Relaxed structures: SnGe3

The amount of P in SnGe3 was varied, by putting it in place of one Sn atom in cells of 36 and 16 atoms. In each cell the atoms and the lattice relaxed.

P substituting for Sn in SnGe3 (P3m1), 11.1% P, relaxed in r2SCAN (VASP):
{"group": "R3m", "cell": {"a": 12.419, "c": 20.522}, "sites": [["Ge", "3a", 0, 0, 0.0164], ["Ge", "3a", 0, 0, 0.3494], ["Ge", "3a", 0, 0, 0.6922], ["Ge", "9b", 0.1046, 0.2091, 0.8549], ["Ge", "9b", 0.1095, 0.2189, 0.9765], ["Ge", "9b", 0.1096, 0.2192, 0.529], ["Ge", "9b", 0.1108, 0.2216, 0.1922], ["Ge", "9b", 0.1109, 0.2219, 0.6498], ["Ge", "9b", 0.111, 0.222, 0.3118], ["Ge", "18c", 0.0017, 0.3336, 0.0156], ["P", "3a", 0, 0, 0.8136], ["Sn", "3a", 0, 0, 0.1446], ["Sn", "3a", 0, 0, 0.4784], ["Sn", "18c", 0.0006, 0.3369, 0.1449]]}

P substituting for Sn in SnGe3 (P3m1), 11.1% P, relaxed in LDA (GPAW):
{"group": "R3m", "cell": {"a": 12.282, "c": 20.289}, "sites": [["Ge", "3a", 0, 0, 0.0163], ["Ge", "3a", 0, 0, 0.3492], ["Ge", "3a", 0, 0, 0.6925], ["Ge", "9b", 0.105, 0.21, 0.8547], ["Ge", "9b", 0.1095, 0.2189, 0.5293], ["Ge", "9b", 0.1095, 0.2191, 0.9765], ["Ge", "9b", 0.1108, 0.2216, 0.192], ["Ge", "9b", 0.1108, 0.2217, 0.6503], ["Ge", "9b", 0.111, 0.2219, 0.3119], ["Ge", "18c", 0.002, 0.3337, 0.0156], ["P", "3a", 0, 0, 0.8135], ["Sn", "3a", 0, 0, 0.1443], ["Sn", "3a", 0, 0, 0.478], ["Sn", "18c", 0.0009, 0.3371, 0.1447]]}

P substituting for Sn in SnGe3 (P3m1), 11.1% P, relaxed in PBE (VASP):
{"group": "R3m", "cell": {"a": 12.628, "c": 20.847}, "sites": [["Ge", "3a", 0, 0, 0.0167], ["Ge", "3a", 0, 0, 0.3492], ["Ge", "3a", 0, 0, 0.6924], ["Ge", "9b", 0.1046, 0.2093, 0.8546], ["Ge", "9b", 0.1093, 0.2186, 0.9764], ["Ge", "9b", 0.1095, 0.219, 0.529], ["Ge", "9b", 0.1108, 0.2216, 0.192], ["Ge", "9b", 0.111, 0.222, 0.3118], ["Ge", "9b", 0.111, 0.2221, 0.6501], ["Ge", "18c", 0.0019, 0.3336, 0.0157], ["P", "3a", 0, 0, 0.8136], ["Sn", "3a", 0, 0, 0.1449], ["Sn", "3a", 0, 0, 0.4783], ["Sn", "18c", 0.0009, 0.3372, 0.1449]]}

P substituting for Sn in SnGe3 (P3m1), 25% P, relaxed in r2SCAN (VASP):
16
Lattice="-4.1094 0.0013 -6.7986 4.1094 0.0013 -6.7986 -4.1094 -7.1315 0.0013" pbc="T T T"
Ge -2.029 -3.568 -13.296
Ge 0 -0.004 -13.26
Sn -2.01 -3.552 -10.657
Sn 0 -0.015 -10.643
Ge -1.962 -5.997 -9.702
Ge 0 -2.351 -9.592
Ge -4.109 -2.346 -7.305
Ge -6.17 -5.959 -7.21
Ge -2.049 -5.959 -7.21
Ge 0 -2.381 -7.135
Ge -2.08 -3.569 -6.497
Ge 0 -0.003 -6.316
Sn -2.1 -3.554 -3.858
P -4.109 -7.128 -3.797
Ge 0 -2.266 -2.983
Ge -2.148 -5.998 -2.903

P substituting for Sn in SnGe3 (P3m1), 25% P, relaxed in LDA (GPAW):
16
Lattice="-4.0674 0.0032 -6.702 4.0674 0.0032 -6.702 -4.0674 -7.0689 0.0033" pbc="T T T"
Ge -1.999 -3.536 -13.109
Ge 0 -0.008 -13.08
Sn -1.975 -3.518 -10.503
Sn 0 -0.014 -10.499
Ge -1.95 -5.937 -9.569
Ge 0 -2.316 -9.436
Ge -4.067 -2.325 -7.216
Ge -6.105 -5.907 -7.1
Ge -2.03 -5.907 -7.1
Ge 0 -2.356 -6.999
Ge -2.069 -3.539 -6.407
Ge -4.067 -7.065 -6.214
Sn -2.093 -3.521 -3.801
P -4.067 -7.061 -3.742
Ge 0 -2.256 -2.968
Ge -2.117 -5.94 -2.867

P substituting for Sn in SnGe3 (P3m1), 25% P, relaxed in PBE (VASP):
16
Lattice="-4.1793 0.0011 -6.9104 4.1793 0.0011 -6.9104 -4.1793 -7.2529 0.0012" pbc="T T T"
Ge -2.062 -3.631 -13.515
Ge 0 -0.008 -13.472
Sn -2.041 -3.611 -10.833
Sn 0 -0.019 -10.814
Ge -1.995 -6.098 -9.867
Ge 0 -2.392 -9.75
Ge -4.179 -2.385 -7.427
Ge -6.278 -6.064 -7.327
Ge -2.081 -6.064 -7.327
Ge 0 -2.423 -7.247
Ge -2.117 -3.632 -6.605
Ge 0 -0.002 -6.414
P -4.179 -7.245 -3.863
Sn -2.139 -3.612 -3.922
Ge -2.185 -6.1 -2.956
Ge 0 -2.301 -3.04
